Relaxed structures: CrTe2I

Sheets with different numbers of (100) layers were taken from layered CrTe2I, stacked as in the bulk. Indices refer to the conventional cell of the ordered crystal (C2/m). Each sheet stands free in vacuum, and its atoms and in-plane lattice relaxed.

A sheet of CrTe2I (C2/m), 1 layer, spin-polarized, relaxed in r2SCAN+D3(BJ):
8
Lattice="9.4431 0 0 0 3.9236 0 0 0 18.4473" pbc="T T F"
I 7.299 1.962 6.494
Te 4.172 0 8.153
Te 0.184 0 8.326
Cr 6.844 0 8.461
Cr 3.92 1.962 9.987
Te 1.137 1.962 10.121
Te 6.592 1.962 10.295
I 3.465 0 11.953

A sheet of CrTe2I (C2/m), 1 layer, spin-polarized, relaxed in rVV10:
8
Lattice="9.481 0 0 0 3.9701 0 0 0 18.4473" pbc="T T F"
I 7.301 1.985 6.465
Te 4.179 0 8.15
Te 0.173 0 8.302
Cr 6.872 0 8.457
Cr 3.936 1.985 9.991
Te 1.153 1.985 10.145
Te 6.628 1.985 10.298
I 3.506 0 11.983

A sheet of CrTe2I (C2/m), 2 layers, spin-polarized, relaxed in r2SCAN+D3(BJ):
16
Lattice="9.4538 0 0 0 3.9345 0 0 0 25.0618" pbc="T T F"
I 7.318 1.967 6.448
Te 4.188 0 8.093
Te 0.189 0 8.281
Cr 6.859 0 8.409
Cr 3.929 1.967 9.921
Te 1.153 1.967 10.064
Te 6.597 1.967 10.236
I 3.491 0 11.874
I 8.607 0 13.187
Te 5.501 1.967 14.826
Te 1.492 1.967 14.997
Cr 8.169 1.967 15.141
Cr 5.239 0 16.653
Te 2.456 0 16.781
Te 7.91 0 16.968
I 4.781 1.967 18.614

A sheet of CrTe2I (C2/m), 2 layers, spin-polarized, relaxed in rVV10:
16
Lattice="9.5038 0 0 0 3.9895 0 0 0 25.0618" pbc="T T F"
I 7.312 1.995 6.444
Te 4.185 0 8.119
Te 0.161 0 8.276
Cr 6.879 0 8.428
Cr 3.932 1.995 9.951
Te 1.154 1.995 10.107
Te 6.625 1.995 10.261
I 3.53 0 11.934
I 8.632 0 13.128
Te 5.538 1.995 14.801
Te 1.505 1.995 14.955
Cr 8.231 1.995 15.11
Cr 5.283 0 16.634
Te 2.498 0 16.786
Te 7.977 0 16.943
I 4.851 1.995 18.618
